Relaxed structures: CaLa4N4

Films of CaLa4N4 with (001) faces were cut to different thicknesses. Each has the bulk's composition, and bare surfaces. Indices refer to the conventional cell of the ordered crystal (I4/m). The in-plane lattice was held at the bulk's, and all atoms relaxed.

CaLa4N4 (I4/m), relaxed in PBEsol:
{"group": "I4/m", "cell": {"a": 8.197, "c": 5.275}, "sites": [["Ca", "2a", 0, 0, 0], ["La", "8h", 0.1122, 0.6863, 0.5], ["N", "8h", 0.0948, 0.6973, 0]]}

The (001) surface of CaLa4N4 (I4/m), 5.3 Å film, relaxed in r2SCAN:
18
Lattice="8.3293 0 0 0 8.3293 0 0 0 15.6375" pbc="T T F"
La 2.685 1.08 6.483
La 7.249 2.685 6.483
La 1.08 5.645 6.483
La 5.645 7.249 6.483
Ca 4.165 4.165 6.833
N 4.99 1.762 6.887
N 1.762 3.34 6.887
N 6.567 4.99 6.887
N 3.34 6.567 6.887
Ca 0 0 8.804
N 2.402 0.825 8.751
N 7.504 2.402 8.751
N 0.825 5.927 8.751
N 5.927 7.504 8.751
La 5.245 1.48 9.155
La 1.48 3.084 9.155
La 6.849 5.245 9.155
La 3.084 6.849 9.155

The (001) surface of CaLa4N4 (I4/m), 5.3 Å film, relaxed in PBEsol:
18
Lattice="8.197 0 0 0 8.197 0 0 0 15.6375" pbc="T T F"
La 2.632 1.019 6.497
La 7.178 2.632 6.497
La 1.019 5.565 6.497
La 5.565 7.178 6.497
Ca 4.098 4.098 6.786
N 4.907 1.698 6.879
N 1.698 3.289 6.879
N 6.499 4.907 6.879
N 3.289 6.499 6.879
N 2.4 0.809 8.758
N 7.388 2.4 8.758
N 0.809 5.797 8.758
N 5.797 7.388 8.758
Ca 0 0 8.852
La 5.118 1.467 9.14
La 1.467 3.079 9.14
La 6.73 5.118 9.14
La 3.079 6.73 9.14

The (001) surface of CaLa4N4 (I4/m), 7.9 Å film, relaxed in r2SCAN:
27
Lattice="8.3293 0 0 0 8.3293 0 0 0 18.275" pbc="T T F"
La 2.669 1.04 6.482
La 7.29 2.669 6.482
Ca 4.165 4.165 6.54
La 1.04 5.66 6.482
La 5.66 7.29 6.482
N 4.931 1.663 6.655
N 1.663 3.399 6.655
N 6.666 4.931 6.655
N 3.399 6.666 6.655
Ca 0 0 9.137
N 2.546 0.867 9.137
La 5.111 1.549 9.137
N 7.462 2.546 9.137
La 1.549 3.218 9.137
La 6.781 5.111 9.137
N 0.867 5.784 9.137
La 3.218 6.781 9.137
N 5.784 7.462 9.137
N 4.931 1.663 11.62
N 1.663 3.399 11.62
N 6.666 4.931 11.62
N 3.399 6.666 11.62
Ca 4.165 4.165 11.735
La 2.669 1.04 11.793
La 7.29 2.669 11.793
La 1.04 5.66 11.793
La 5.66 7.29 11.793

The (001) surface of CaLa4N4 (I4/m), 7.9 Å film, relaxed in PBEsol:
27
Lattice="8.197 0 0 0 8.197 0 0 0 18.275" pbc="T T F"
La 2.612 0.97 6.531
La 7.227 2.612 6.531
Ca 4.098 4.098 6.494
La 0.97 5.585 6.531
La 5.585 7.227 6.531
N 4.837 1.618 6.664
N 1.618 3.36 6.664
N 6.579 4.837 6.664
N 3.36 6.579 6.664
Ca 0 0 9.137
N 2.497 0.81 9.137
La 5.018 1.546 9.137
N 7.387 2.497 9.137
La 1.546 3.179 9.137
La 6.651 5.018 9.137
N 0.81 5.7 9.137
La 3.179 6.651 9.137
N 5.7 7.387 9.137
N 4.837 1.618 11.611
N 1.618 3.36 11.611
N 6.579 4.837 11.611
N 3.36 6.579 11.611
La 2.612 0.97 11.744
La 7.227 2.612 11.744
La 0.97 5.585 11.744
La 5.585 7.227 11.744
Ca 4.098 4.098 11.781

The (001) surface of CaLa4N4 (I4/m), 10.5 Å film, relaxed in r2SCAN:
36
Lattice="8.3293 0 0 0 8.3293 0 0 0 20.9124" pbc="T T F"
La 2.683 1.069 6.404
La 7.261 2.683 6.404
La 1.069 5.647 6.404
La 5.647 7.261 6.404
Ca 4.165 4.165 6.616
N 4.976 1.761 6.707
N 1.761 3.354 6.707
N 6.568 4.976 6.707
N 3.354 6.568 6.707
N 2.528 0.857 8.749
N 7.472 2.528 8.749
N 0.857 5.801 8.749
N 5.801 7.472 8.749
Ca 0 0 8.892
La 5.167 1.509 9.041
La 1.509 3.162 9.041
La 6.82 5.167 9.041
La 3.162 6.82 9.041
La 2.655 1.002 11.871
La 7.327 2.655 11.871
La 1.002 5.674 11.871
La 5.674 7.327 11.871
Ca 4.165 4.165 12.021
N 5.021 1.637 12.163
N 1.637 3.308 12.163
N 6.692 5.021 12.163
N 3.308 6.692 12.163
N 2.403 0.811 14.206
N 7.518 2.403 14.206
N 0.811 5.926 14.206
N 5.926 7.518 14.206
Ca 0 0 14.296
La 5.233 1.482 14.509
La 1.482 3.096 14.509
La 6.847 5.233 14.509
La 3.096 6.847 14.509

The (001) surface of CaLa4N4 (I4/m), 10.5 Å film, relaxed in PBEsol:
36
Lattice="8.197 0 0 0 8.197 0 0 0 20.9124" pbc="T T F"
La 2.632 1.011 6.464
La 7.186 2.632 6.464
La 1.011 5.565 6.464
La 5.565 7.186 6.464
Ca 4.098 4.098 6.616
N 4.883 1.706 6.748
N 1.706 3.313 6.748
N 6.491 4.883 6.748
N 3.313 6.491 6.748
N 2.473 0.822 8.781
N 7.375 2.473 8.781
N 0.822 5.724 8.781
N 5.724 7.375 8.781
Ca 0 0 8.907
La 5.063 1.498 9.084
La 1.498 3.134 9.084
La 6.699 5.063 9.084
La 3.134 6.699 9.084
La 2.601 0.964 11.828
La 7.233 2.601 11.828
La 0.964 5.596 11.828
La 5.596 7.233 11.828
Ca 4.098 4.098 12.005
N 4.92 1.625 12.131
N 1.625 3.277 12.131
N 6.572 4.92 12.131
N 3.277 6.572 12.131
N 2.393 0.785 14.164
N 7.412 2.393 14.164
N 0.785 5.804 14.164
N 5.804 7.412 14.164
Ca 0 0 14.296
La 5.11 1.467 14.449
La 1.467 3.087 14.449
La 6.73 5.11 14.449
La 3.087 6.73 14.449
